Relaxed structures: Si7Ge

In Si7Ge, one Ge atom in 4 was replaced by P or As. All runs used one cell of 32 atoms, in which the atoms and the lattice relaxed.

P substituting for Ge in Si7Ge (P-43m), 1 in 4, spin-polarized, relaxed in r2SCAN (GPAW):
{"group": "I-43m", "cell": {"a": 10.908}, "sites": [["Ge", "6b", 0, 0, 0.5], ["P", "2a", 0, 0, 0], ["Si", "8c", 0.124, 0.124, 0.124], ["Si", "24g", 0.0017, 0.2489, 0.7511], ["Si", "24g", 0.126, 0.3725, 0.3725]]}

As substituting for Ge in Si7Ge (P-43m), 1 in 4, spin-polarized, relaxed in r2SCAN (GPAW):
{"group": "I-43m", "cell": {"a": 10.938}, "sites": [["As", "2a", 0, 0, 0], ["Ge", "6b", 0, 0, 0.5], ["Si", "8c", 0.1283, 0.1283, 0.1283], ["Si", "24g", 0.0014, 0.2501, 0.7499], ["Si", "24g", 0.1262, 0.3731, 0.3731]]}
